Crystal record: La4CuFeO8 (Cmmm)

The starting structure is that of LiLa4CoO8 (Cmmm), with Co replaced by Fe, and Li replaced by Cu.

VASP relaxed the atoms and the lattice in PBE+U, with PBE PAW potentials (O, Fe_pv, Cu, La), a 520 eV cutoff, Gaussian smearing of 0.05 eV, U = 5.3 eV on Fe d and 5×5×4 k-points along the computed cell's own vectors. r2SCAN was run once at that geometry, with no U, from the same starting spins. The spins are collinear and spin–orbit coupling is left out, so no moment has an orbital part. An atom's moment is the part within a sphere round it, so the atoms' moments needn't add up to the cell's. In a test, such moments on V to Ni lay typically 0.2 to 0.4 μB from measured ordered moments. In a test, a search of spin orders like the one below ended with antiparallel spins for three in four known antiferromagnets, and with parallel ones for seven in eight ferromagnets.

Computing times, on virtual CPUs of a shared Intel Xeon server
Method | k-points | Work | Runs | Total CPU time
PBE+U (VASP) | 5×5×4 | 1 cell of 14 atoms, relaxed | 10 | 34 h
r2SCAN (VASP) | 5×5×4 | 1 cell of 14 atoms, fixed geometry | 1 | 6.3 h
A total includes any relaxation, mostly from another method's geometry, and further runs for band edges, spin states, other properties or references, whose cells and meshes can differ.

A machine-learned potential finds that the relaxed structure, once disturbed, distorts and gains about 11 meV per atom or more. In a metal, r2SCAN tends to overstate moments. The PBE+U formation energy is against the pure elements, each relaxed by the same method but with no U on Fe. It includes the fitted corrections of Wang et al. (2021) that the Materials Project uses: −0.687 eV for each O and −2.256 eV for each Fe. In a test on known compounds, such values lay typically 0.05 eV per atom from measured enthalpies, and over 0.18 in one case of ten. It doesn't show whether the crystal is stable against other compounds.

The crystal is orthorhombic (Cmmm). Its 14-atom cell in POSCAR format:
La4CuFeO8
1.0
2.7628 -6.4002 0
2.7628 6.4002 0
0 0 5.5557
O Fe Cu La
8 1 1 4
Direct
0.6883 0.3117 0.5
0.3117 0.6883 0.5
0.8245 0.1755 0
0.1755 0.8245 0
0.7511 0.7511 0.2423
0.2489 0.2489 0.2423
0.2489 0.2489 0.7577
0.7511 0.7511 0.7577
0 0 0
0.5 0.5 0.5
0.3609 0.6391 0
0.6391 0.3609 0
0.138 0.862 0.5
0.862 0.138 0.5

Spin moments in μB, in the same order of atoms:
PBE+U: 0.01 0.01 0.06 0.06 0.08 0.08 0.08 0.08 4.14 −0.01 0.01 0.01 0.00 0.00
r2SCAN: 0.00 0.00 0.06 0.06 0.02 0.02 0.02 0.02 3.49 −0.32 0.01 0.01 0.00 0.00

Net spin moment of the 14-atom cell: PBE+U gives 4.77 μB, r2SCAN gives 3.49 μB
Formation energy: PBE+U gives −2.990 eV/atom
Volume: PBE+U gives 14.03 Å³ per atom

In PBE+U the state given has parallel spins, and no gap or one of under 0.1 eV. Its spins started with sizes of 5 μB on Fe and 1 μB on Cu. The crystal was first relaxed from a start with parallel spins, and two other patterns of signs were then tried at that geometry. The first state is the one given. The nearest other had antiparallel spins that cancel, and lay 9 meV per atom of Fe above it. So small a difference leaves the true order open. The relaxation kept the symmetry of the atoms and their starting spins. Any distortions of under 0.02 Å were then averaged out. r2SCAN reached another spin state than PBE+U did.